Relaxed structures: AgC4N3

The amount of Rh in AgC4N3 was varied, by putting it in place of one Ag atom in cells of 48 and 32 atoms. In each cell the atoms and the lattice relaxed.

AgC4N3 (Ima2), relaxed in r2SCAN+rVV10:
{"group": "Ima2", "cell": {"a": 7.869, "b": 9.461, "c": 6.376}, "sites": [["Ag", "4b", 0.25, 0.1397, 0.9941], ["C", "4b", 0.25, 0.5525, 0.0678], ["C", "4b", 0.25, 0.6247, 0.8768], ["C", "8c", 0.0954, 0.6599, 0.7834], ["N", "4b", 0.25, 0.0053, 0.7281], ["N", "8c", 0.0356, 0.1893, 0.2114]]}
